Cubic FeGaSi from first principles

This crystal was built from CoGaGe (F-43m) by replacing Co by Fe, then replacing Ge by Si.

Our DFT code relaxed the cell in r2SCAN, with our DFT code's soft PAW datasets, plane waves to 500 eV, Gaussian smearing of 0.1 eV. A copy was also relaxed with the hybrid HSE06 (our DFT code), PBEsol (our DFT code) and the machine-learned potential PET-OMat-S.

Computing times, on virtual CPUs of a shared AMD EPYC server
Method | k-points | One run
r2SCAN (our DFT code) | 11×11×11 | 19 s on 1 CPU
r2SCAN (GPAW) | 11×11×11 | not given
PBEsol (our DFT code) | 11×11×11 | 16 s on 1 CPU
r2SCAN-L (VASP) | 11×11×11 | not given
rSCAN (GPAW) | 11×11×11 | not given
HSEsol (our DFT code) | 9×9×9 | 34 s on 2 CPUs
HSE06 (our DFT code) | 9×9×9 | 31 s on 2 CPUs
RPA@PBEsol (VASP) | n/a | not given
PET-OMat-S | n/a | under 1 s on 1 CPU
PBEsol+DMFT (w2dynamics) | 20×20×20 | not given
One run is the wall time to compute the 3-atom cell from scratch, at fixed geometry with those k-points, plus any analysis of its bands, orbitals and charges, which differs between methods. The RPA's time for a cell covers about twenty starts of its program, on the primitive cell and several k-meshes, which count as one run. DMFT's k-points and times are for primitive cells, which can have fewer atoms, and one run covers its bands and all the iterations of its loop.

A machine-learned potential finds that this structure, once disturbed, distorts and gains at least 34 meV per atom. The properties listed below are for a state with no moment on Fe. HSE06 tends to make a metal's bands too wide and its moments too large, so a GGA is often nearer to measurement. The density of states is a broadened average over interpolated bands, and can be 20% or more from the value at the Fermi level itself. A review of the runs doubts the volume per atom, density of states and formation energy from r2SCAN (our DFT code), r2SCAN-L (VASP), rSCAN (GPAW), HSEsol (our DFT code) and HSE06 (our DFT code), as a missing or small moment may come from starting with too little spin, or none.

Property | Method and value
Formation energy (eV/atom) | r2SCAN gives 0.135, HSE06 gives 0.473, PBEsol gives −0.139, PET-OMat-S gives −0.059
Volume per atom (Å³) | r2SCAN gives 13.80, HSE06 gives 13.64, PBEsol gives 13.71, PET-OMat-S gives 14.17
Bulk modulus (GPa) | HSE06 gives 158, PBEsol gives 156, PET-OMat-S gives 128
Density of states at E_F (states/eV per atom) | r2SCAN gives 0.78, HSE06 gives 0.63, PBEsol gives 0.78
Shear modulus (GPa) | PBEsol gives 43, PET-OMat-S gives 37
Debye temperature from elasticity (K) | PBEsol gives 368, PET-OMat-S gives 344

It has no band gap in r2SCAN, and the states at the Fermi level are mainly Fe d. It has none in HSEsol or HSE06 either. Dynamical mean-field theory (PBEsol+DMFT in w2dynamics; U = 6.6 eV and J = 0.82 eV on Fe d) describes the paramagnet at 600 K. Such results depend on U and J. The paramagnet is a Fermi liquid. It has a mass enhancement of 1.5 and no large unscreened d moment.

At 0 K, r2SCAN finds no imaginary vibration at the zone centre, though PET-OMat-S finds it unstable, with imaginary vibration in a supercell of 24 atoms (down to 33i cm⁻¹). In r2SCAN it is unstable against its elements. The RPA's numerical error is about 5 meV per atom in a crystal with a clear gap and 15 in one without (40 in a magnetic metal), or at times three times that, so it doesn't resolve smaller differences. Its formation energies count from magnetic elements whose own energies can be 0.1 to 0.2 eV per atom off. In RPA@PBEsol (VASP), at the r2SCAN geometry and so with some strain energy, this crystal's formation energy from the elements is 0.028 eV/atom.

The crystal is cubic (F-43m). Its primitive cell in POSCAR format:
FeGaSi
1.0
0 2.7455 2.7455
2.7455 0 2.7455
2.7455 2.7455 0
Fe Ga Si
1 1 1
Direct
0 0 0
0.75 0.75 0.75
0.25 0.25 0.25